Relaxed structures: Co3Ni3Si4

In Co3Ni3Si4, one Ni atom in 12 (next to 2 Co, 3 Ni and 6 Si) was replaced by Pd or Au. All runs used one cell of 40 atoms, in which the atoms and the lattice relaxed.

Pd substituting for Ni (next to 2 Co, 3 Ni and 6 Si) in Co3Ni3Si4 (Pmm2), 1 in 12, spin-polarized, relaxed in r2SCAN:
40
Lattice="0 4.7876 6.5605 0 -4.7722 6.5489 7.5928 -4.7799 -0.0058" pbc="T T T"
Si 3.796 -2.228 1.099
Co 5.705 -3.645 2.178
Co 1.897 -1.139 2.222
Ni 3.796 -2.453 3.263
Ni 7.587 -2.412 3.268
Si 0.001 -0.004 3.288
Si 1.899 -2.387 4.366
Si 5.694 -2.387 4.366
Ni 3.796 -5.93 5.429
Ni 3.796 -1.295 5.437
Ni 0.017 -1.166 5.44
Ni 7.576 -1.166 5.44
Ni 7.575 -8.379 5.458
Ni 3.796 -3.637 5.465
Pd 3.796 1.1 5.475
Ni 0.018 1.18 5.47
Si 1.881 -4.771 6.546
Si 5.712 -4.771 6.546
Co 5.709 -7.112 6.558
Co 1.894 -2.412 6.556
Co 5.699 -2.412 6.556
Si 1.825 -0.023 6.576
Si 5.768 -0.023 6.576
Co 1.884 2.448 6.57
Si 0.002 -2.367 7.64
Si 3.796 -2.387 7.629
Si 7.59 -2.367 7.64
Co 1.884 -1.131 8.748
Co 5.709 -1.131 8.748
Co 1.887 1.143 8.738
Co 5.695 -5.911 8.771
Co 1.9 -3.636 8.76
Co 5.693 -3.636 8.76
Si 3.796 -4.812 9.758
Ni 3.796 -2.368 9.802
Si -0.001 0.003 9.843
Si 3.796 -0.006 9.815
Ni 0.005 2.375 9.829
Si 1.882 -2.236 10.911
Si 5.711 -2.236 10.911

Pd substituting for Ni (next to 2 Co, 3 Ni and 6 Si) in Co3Ni3Si4 (Pmm2), 1 in 12, spin-polarized, relaxed in PBEsol:
40
Lattice="0 4.8049 6.5131 0 -4.7875 6.5 7.5076 -4.7962 -0.0065" pbc="T T T"
Si 3.754 -2.238 1.096
Co 5.648 -3.632 2.139
Co 1.88 -1.164 2.216
Si 7.498 -4.797 3.21
Ni 3.754 -2.484 3.236
Ni 7.504 -2.421 3.247
Si 1.877 -2.423 4.336
Si 5.63 -2.423 4.336
Ni 7.473 -8.412 5.41
Ni 3.754 -5.934 5.367
Ni 3.754 -3.652 5.424
Ni 3.754 -1.285 5.375
Ni 0.034 -1.154 5.388
Ni 7.473 -1.154 5.388
Ni 0.035 1.18 5.423
Pd 3.754 1.103 5.46
Co 5.645 -7.101 6.514
Si 1.851 -4.778 6.541
Si 5.657 -4.778 6.541
Co 1.875 -2.42 6.513
Co 5.633 -2.42 6.513
Co 1.863 2.492 6.527
Si 1.809 -0.021 6.577
Si 5.699 -0.021 6.577
Si 0.004 -2.401 7.591
Si 3.754 -2.378 7.587
Si 7.504 -2.401 7.591
Co 5.628 -5.952 8.716
Co 1.875 -3.634 8.688
Co 5.632 -3.634 8.688
Co 1.871 -1.166 8.685
Co 5.636 -1.166 8.685
Co 1.86 1.173 8.652
Si 3.754 -4.824 9.662
Ni 3.754 -2.406 9.742
Si 0.009 0.008 9.723
Si 3.754 -0.01 9.681
Ni 0.003 2.384 9.76
Si 1.862 -2.214 10.837
Si 5.646 -2.214 10.837

Au substituting for Ni (next to 2 Co, 3 Ni and 6 Si) in Co3Ni3Si4 (Pmm2), 1 in 12, spin-polarized, relaxed in r2SCAN:
40
Lattice="0 4.8223 6.5825 0 -4.7642 6.5396 7.6026 -4.7933 -0.0215" pbc="T T T"
Si 3.801 -2.073 1.102
Co 5.745 -3.659 2.172
Co 1.906 -1.14 2.226
Ni 3.801 -2.538 3.231
Ni 7.601 -2.395 3.256
Si 0.001 0.007 3.296
Si 1.902 -2.393 4.354
Si 5.701 -2.393 4.354
Ni 3.801 -1.322 5.33
Ni 7.599 -8.378 5.428
Ni 3.801 -5.939 5.381
Ni 0.019 -1.144 5.437
Ni 7.584 -1.144 5.437
Ni 3.801 -3.646 5.493
Ni 0.003 1.209 5.471
Au 3.801 1.057 5.599
Co 5.719 -7.097 6.545
Si 1.88 -4.756 6.535
Si 5.723 -4.756 6.535
Co 1.909 -2.376 6.55
Co 5.694 -2.376 6.55
Si 1.735 -0.006 6.628
Si 5.868 -0.006 6.628
Co 1.884 2.49 6.588
Si 0.01 -2.377 7.631
Si 7.593 -2.377 7.631
Si 3.801 -2.319 7.64
Co 1.885 -3.625 8.746
Co 5.718 -3.625 8.746
Co 5.696 -5.904 8.766
Co 1.913 -1.116 8.758
Co 5.689 -1.116 8.758
Co 1.858 1.163 8.755
Si 3.801 -4.829 9.709
Si 7.602 -4.757 9.835
Ni 3.801 -2.437 9.827
Si 3.801 -0.016 9.818
Ni 0.002 2.428 9.839
Si 1.872 -2.106 10.913
Si 5.73 -2.106 10.913

Au substituting for Ni (next to 2 Co, 3 Ni and 6 Si) in Co3Ni3Si4 (Pmm2), 1 in 12, spin-polarized, relaxed in PBEsol:
40
Lattice="0 4.8485 6.5315 0 -4.7839 6.4843 7.5149 -4.8162 -0.0236" pbc="T T T"
Si 3.757 -2.051 1.097
Co 5.708 -3.648 2.131
Co 1.896 -1.173 2.226
Si 7.512 -4.8 3.187
Ni 3.757 -2.593 3.189
Si 1.884 -2.445 4.313
Si 5.631 -2.445 4.313
Ni 3.757 -1.312 5.241
Ni 3.757 -5.949 5.311
Ni 7.495 -8.415 5.369
Ni 0.036 -1.128 5.389
Ni 7.479 -1.128 5.389
Ni 0.019 1.218 5.417
Ni 3.757 -3.663 5.454
Au 3.757 1.057 5.593
Co 5.653 -7.094 6.493
Si 1.846 -4.764 6.534
Si 5.669 -4.764 6.534
Co 1.892 -2.378 6.496
Co 5.623 -2.378 6.496
Co 1.862 2.538 6.54
Si 1.709 -0.002 6.635
Si 5.806 -0.002 6.635
Si 0.014 -2.428 7.579
Si 7.501 -2.428 7.579
Si 3.757 -2.299 7.598
Co 5.619 -5.957 8.71
Co 1.851 -3.619 8.658
Co 5.664 -3.619 8.658
Co 1.912 -1.155 8.69
Co 5.603 -1.155 8.69
Co 1.807 1.201 8.663
Si 3.757 -4.836 9.585
Ni 0.005 -2.357 9.746
Ni 7.51 -2.357 9.746
Si 0.003 0.048 9.718
Si 3.757 -0.016 9.662
Ni 3.757 -2.491 9.767
Si 1.858 -2.096 10.831
Si 5.657 -2.096 10.831
